HfIr2Zn (P4/mmm)

The starting structure is a calculated one from the Open Quantum Materials Database.

Method
Our DFT code relaxed the cell in r2SCAN, with our DFT code's soft PAW datasets, plane waves to 500 eV, Gaussian smearing of 0.1 eV. A copy was also relaxed with the hybrid HSE06 (our DFT code).

Computing times, on virtual CPUs of a shared AMD EPYC server
Method | k-points | One run
r2SCAN (our DFT code) | 8×8×10 | 36 s on 1 CPU
OFR2 (VASP) | 8×8×10 | not given
r2SCAN+SOC (our DFT code) | 8×8×10 | 83 s on 1 CPU
HSE06 (our DFT code) | 7×7×8 | 58 s on 2 CPUs
HSEsol+SOC (our DFT code) | 7×7×8 | 1.7 min on 8 CPUs
One run is the wall time to compute the 4-atom cell from scratch, at fixed geometry with those k-points, plus any analysis of its bands, orbitals and charges, which differs between methods.

The plasma energy is the unscreened one, from the bands' slopes on the Fermi surface, which was sampled on a fine grid of its own, and not on the k-mesh. It is not the plasmon's energy, which is shifted by transitions between bands. Among metals that have been measured, Drude fits to optical data mostly come within 10% of such values for simple and noble metals. They are up to about 40% lower for transition metals and their compounds, and lower still for strongly correlated ones. The mean over directions is a root mean square. Spin-orbit coupling can matter with Hf and Ir: in tests on metals with 5d elements, it lowered the plasma energy by 5% typically and 17% at most. The resistivity is only the part that phonons cause in a perfect, ordered crystal, by the Boltzmann equation with harmonic phonons and no thermal expansion. In tests, half of 74 compounds measured 1.1 to 2 times r2SCAN's value, or 1.2 to 2.1 times PBEsol's, in part from their defects. A quarter measured more, carbides often several times as much, and a few about a third less than was computed. Spin-orbit coupling is left out, and can matter with Hf or Ir: in tests with Ta, W, Re, Ir and Pt, leaving it out put the resistivity 4 to 36% low. The mean over directions is the inverse of the mean conductivity, and is near a polycrystal's value. HSE06 tends to make a metal's bands too wide and its moments too large, so a GGA is often nearer to measurement.

Properties
Property | Method and value
Formation energy (eV/atom) | r2SCAN gives −0.781, HSE06 gives −0.853
Volume per atom (Å³) | r2SCAN gives 15.31, HSE06 gives 15.32
Resistivity from phonons at 300 K (mean over directions), in μΩ cm | r2SCAN gives 10.4
Drude plasma energy (mean over directions), in eV | r2SCAN gives 3.70

It has no band gap in r2SCAN. It has none in HSE06 or HSEsol+SOC either.

Stability
At 0 K, r2SCAN finds no imaginary vibration in a supercell of 144 atoms.

Structure
The crystal is tetragonal (P4/mmm). Its primitive cell in fractional coordinates:
a, b, c = 4.186, 4.186, 3.495 Å; α, β, γ = 90°, 90°, 90°
Zn 0.5 0.5 0
Hf 0 0 0
Ir 0 0.5 0.5
Ir 0.5 0 0.5